Trigonal LiCdSeI from first principles

This crystal was built from LiHgSeI (R3m) by replacing Hg by Cd.

The geometry is from r2SCAN (VASP, 520 eV cutoff) under symmetry constraints. Single-point runs followed with G0W0@PBE (VASP).

Computing times, on virtual CPUs of a shared Intel Xeon server
Method | k-points | One run
r2SCAN (VASP) | 8×8×8 | 2.3 min on 1 CPU
mBJ (VASP) | 8×8×8 | 2 min on 1 CPU
r2SCAN-L (VASP) | 8×8×8 | 2.2 min on 2 CPUs
HSE06 (VASP) | 4×4×4 | 3.2 min on 6 CPUs
SCAN0 (VASP) | 4×4×4 | 2.2 min on 12 CPUs
G0W0@PBE (VASP) | 4×4×4 | 32 min on 16 CPUs
evGW0@r2SCAN (VASP) | 3×3×3 | 11 min on 16 CPUs
One run is the wall time to compute the 4-atom cell from scratch, at fixed geometry with those k-points, plus any analysis of its bands, orbitals and charges, which differs between methods. Semilocal runs correct the energies, forces and stresses of HSE06 (VASP) and SCAN0 (VASP) for a coarse k-mesh, and a single run's time leaves them out.

The G0W0@PBE gap is rough, as its basis and k-mesh aren't fully converged. Spin-orbit coupling is left out of the properties listed below, though the crystal holds I. The formation energy's elemental references include the I2 molecule. For the thermal conductivity, force constants were fitted to randomly displaced supercells, with k-meshes of their own, for the phonons' Boltzmann equation with three-phonon, four-phonon and isotope scattering. The crystal is perfect, ordered and at its 0 K volume, and conduction and scattering by electrons are left out. With r2SCAN or PBEsol, half of about 90 measured crystals came within a fifth and nine in ten within a factor of 2, not counting the softest and most anharmonic, for which no value is given. Where no program gave Born charges under r2SCAN, PBEsol's were used, which in eleven tests changed a value by up to 4%.

data_LiCdSeI
_symmetry_space_group_name_H-M 'R3m'
_symmetry_Int_Tables_number 160
_cell_length_a 4.388
_cell_length_b 4.388
_cell_length_c 21.853
_cell_angle_alpha 90
_cell_angle_beta 90
_cell_angle_gamma 120
loop_
_atom_site_label
_atom_site_fract_x
_atom_site_fract_y
_atom_site_fract_z
Li1 0 0 0.0017
Se1 0 0 0.1167
I1 0 0 0.6193
Cd1 0 0 0.4837

Property | Method and value
Band gap (eV) | r2SCAN gives 1.84, G0W0@PBE gives 2.46
Formation energy (eV/atom) | r2SCAN gives −1.101
Volume per atom (Å³) | r2SCAN gives 30.37
Mean lattice thermal conductivity at 300 K (W/(m K)) | r2SCAN gives 2.95

In r2SCAN the gap is direct; the valence edge is mainly Se p; the conduction edge is mainly Cd s and Se s. The self-consistent evGW0@r2SCAN in the program VASP gives a band gap of 2.86 eV. SCAN0 typically makes a semiconductor's gap 0.7 eV too wide. The hybrid SCAN0 in the program VASP disagrees on the band gap, giving 3.27 eV. Local-orbital LDA in the program GPAW disagrees on the band gap, giving 1.20 eV.

At 0 K, PBEsol in the program VASP finds no imaginary vibration at the zone centre.